Relaxed structures: NbRh3

Films of NbRh3 with (111) faces were cut to different thicknesses. Each has the bulk's composition, and bare surfaces. The in-plane lattice was held at the bulk's, and all atoms relaxed.

NbRh3 (Pm-3m), relaxed in r2SCAN+SOC:
{"group": "Pm-3m", "cell": {"a": 3.867}, "sites": [["Nb", "1a", 0, 0, 0], ["Rh", "3c", 0, 0.5, 0.5]]}

The (111) surface of NbRh3 (Pm-3m), 4.4 Å film, relaxed in r2SCAN:
8
Lattice="5.468 0 0 -2.734 4.7355 0 0 0 15.2202" pbc="T T F"
Rh 0 1.607 6.536
Rh -1.342 3.932 6.536
Rh 1.342 3.932 6.536
Nb 2.734 1.578 6.671
Nb 0 3.157 8.549
Rh 1.392 0.803 8.684
Rh 4.076 0.803 8.684
Rh 2.734 3.129 8.684

The (111) surface of NbRh3 (Pm-3m), 4.4 Å film, relaxed in PBEsol:
8
Lattice="5.4384 0 0 -2.7192 4.7098 0 0 0 15.2202" pbc="T T F"
Rh 0 1.598 6.547
Rh -1.335 3.911 6.547
Rh 1.335 3.911 6.547
Nb 2.719 1.57 6.653
Nb 0 3.14 8.567
Rh 1.384 0.799 8.674
Rh 4.054 0.799 8.674
Rh 2.719 3.112 8.674

The (111) surface of NbRh3 (Pm-3m), 4.4 Å film, relaxed in r2SCAN+SOC:
8
Lattice="5.4687 0 0 -2.7344 4.7361 0 0 0 15.2202" pbc="T T F"
Rh 0 1.607 6.535
Rh -1.343 3.933 6.535
Rh 1.343 3.933 6.535
Nb 2.734 1.579 6.672
Nb 0 3.157 8.548
Rh 1.391 0.803 8.685
Rh 4.077 0.803 8.685
Rh 2.734 3.129 8.685

The (111) surface of NbRh3 (Pm-3m), 6.7 Å film, relaxed in r2SCAN:
12
Lattice="5.468 0 0 -2.734 4.7355 0 0 0 17.4404" pbc="T T F"
Rh 0 1.607 6.55
Nb 2.734 1.578 6.579
Rh -1.343 3.932 6.55
Rh 1.343 3.932 6.55
Rh 1.367 0.789 8.72
Rh 4.101 0.789 8.72
Nb 0 3.157 8.72
Rh 2.734 3.157 8.72
Nb 0 0 10.861
Rh -1.343 2.382 10.89
Rh 1.343 2.382 10.89
Rh 0 4.707 10.89

The (111) surface of NbRh3 (Pm-3m), 6.7 Å film, relaxed in PBEsol:
12
Lattice="5.4384 0 0 -2.7192 4.7098 0 0 0 17.4404" pbc="T T F"
Rh 0 1.596 6.561
Nb 2.719 1.57 6.584
Rh -1.337 3.912 6.561
Rh 1.337 3.912 6.561
Rh 1.36 0.785 8.72
Rh 4.079 0.785 8.72
Nb 0 3.14 8.72
Rh 2.719 3.14 8.72
Nb 0 0 10.856
Rh -1.337 2.368 10.88
Rh 1.337 2.368 10.88
Rh 0 4.684 10.88

The (111) surface of NbRh3 (Pm-3m), 6.7 Å film, relaxed in r2SCAN+SOC:
12
Lattice="5.4687 0 0 -2.7344 4.7361 0 0 0 17.4404" pbc="T T F"
Rh 0 1.607 6.549
Rh -1.343 3.933 6.549
Rh 1.343 3.933 6.549
Nb 2.734 1.579 6.58
Rh 1.367 0.789 8.72
Rh 4.102 0.789 8.72
Nb 0 3.157 8.72
Rh 2.734 3.157 8.72
Nb 0 0 10.861
Rh -1.343 2.382 10.891
Rh 1.343 2.382 10.891
Rh 0 4.708 10.891

The (111) surface of NbRh3 (Pm-3m), 8.9 Å film, relaxed in r2SCAN:
16
Lattice="5.468 0 0 -2.734 4.7355 0 0 0 19.6607" pbc="T T F"
Rh 0 1.587 6.522
Rh -1.359 3.942 6.522
Rh 1.359 3.942 6.522
Nb 2.734 1.578 6.639
Nb 0 3.157 8.572
Rh 1.369 0.791 8.73
Rh 4.099 0.791 8.73
Rh 2.734 3.154 8.73
Rh 2.734 0.003 10.931
Rh 1.369 2.366 10.931
Rh 4.099 2.366 10.931
Nb 0 0 11.088
Nb 2.734 1.578 13.021
Rh 0 1.57 13.138
Rh -1.375 3.951 13.138
Rh 1.375 3.951 13.138

The (111) surface of NbRh3 (Pm-3m), 8.9 Å film, relaxed in PBEsol:
16
Lattice="5.4384 0 0 -2.7192 4.7098 0 0 0 19.6607" pbc="T T F"
Rh 0 1.579 6.543
Rh -1.352 3.92 6.543
Rh 1.352 3.92 6.543
Nb 2.719 1.57 6.641
Nb 0 3.14 8.596
Rh 1.363 0.787 8.733
Rh 4.075 0.787 8.733
Rh 2.719 3.136 8.733
Rh 2.719 0.004 10.928
Rh 1.363 2.353 10.928
Rh 4.075 2.353 10.928
Nb 0 0 11.065
Nb 2.719 1.57 13.02
Rh 0 1.561 13.118
Rh -1.367 3.929 13.118
Rh 1.367 3.929 13.118

The (111) surface of NbRh3 (Pm-3m), 8.9 Å film, relaxed in r2SCAN+SOC:
16
Lattice="5.4687 0 0 -2.7344 4.7361 0 0 0 19.6607" pbc="T T F"
Rh 0 1.587 6.521
Rh -1.36 3.942 6.521
Rh 1.36 3.942 6.521
Nb 2.734 1.579 6.64
Nb 0 3.157 8.571
Rh 1.369 0.79 8.729
Rh 4.1 0.79 8.729
Rh 2.734 3.155 8.729
Rh 2.734 0.002 10.932
Rh 1.369 2.367 10.932
Rh 4.1 2.367 10.932
Nb 0 0 11.09
Nb 2.734 1.579 13.02
Rh 0 1.57 13.14
Rh -1.375 3.951 13.14
Rh 1.375 3.951 13.14

The (111) surface of NbRh3 (Pm-3m), 11.1 Å film, relaxed in r2SCAN:
20
Lattice="5.468 0 0 -2.734 4.7355 0 0 0 21.8809" pbc="T T F"
Rh 0 1.593 6.523
Rh -1.354 3.939 6.523
Rh 1.354 3.939 6.523
Nb 2.734 1.578 6.612
Nb 0 3.157 8.619
Rh 1.371 0.791 8.72
Rh 4.097 0.791 8.72
Rh 2.734 3.153 8.72
Nb 0 0 10.94
Rh 2.734 0 10.94
Rh -1.367 2.368 10.94
Rh 1.367 2.368 10.94
Rh 0 1.583 13.161
Rh -1.363 3.944 13.161
Rh 1.363 3.944 13.161
Nb 2.734 1.578 13.262
Nb 0 3.157 15.269
Rh 1.38 0.797 15.357
Rh 4.088 0.797 15.357
Rh 2.734 3.142 15.357

The (111) surface of NbRh3 (Pm-3m), 11.1 Å film, relaxed in PBEsol:
20
Lattice="5.4384 0 0 -2.7192 4.7098 0 0 0 21.8809" pbc="T T F"
Rh 0 1.584 6.547
Rh -1.348 3.918 6.547
Rh 1.348 3.918 6.547
Nb 2.719 1.57 6.624
Nb 0 3.14 8.64
Rh 1.364 0.788 8.73
Rh 4.074 0.788 8.73
Rh 2.719 3.134 8.73
Nb 0 0 10.94
Rh 2.719 0 10.94
Rh -1.36 2.355 10.94
Rh 1.36 2.355 10.94
Rh 0 1.575 13.15
Nb 2.719 1.57 13.241
Rh -1.355 3.922 13.15
Rh 1.355 3.922 13.15
Rh 1.372 0.792 15.334
Rh 4.067 0.792 15.334
Nb 0 3.14 15.256
Rh 2.719 3.126 15.334

The (111) surface of NbRh3 (Pm-3m), 11.1 Å film, relaxed in r2SCAN+SOC:
20
Lattice="5.4687 0 0 -2.7344 4.7361 0 0 0 21.8809" pbc="T T F"
Rh 0 1.593 6.522
Rh -1.354 3.939 6.522
Rh 1.354 3.939 6.522
Nb 2.734 1.579 6.612
Nb 0 3.157 8.619
Rh 1.371 0.791 8.719
Rh 4.098 0.791 8.719
Rh 2.734 3.153 8.719
Nb 0 0 10.94
Rh 2.734 0 10.94
Rh -1.367 2.368 10.94
Rh 1.367 2.368 10.94
Rh 0 1.583 13.162
Rh -1.363 3.945 13.162
Rh 1.363 3.945 13.162
Nb 2.734 1.579 13.262
Nb 0 3.157 15.269
Rh 1.38 0.797 15.358
Rh 4.089 0.797 15.358
Rh 2.734 3.143 15.358
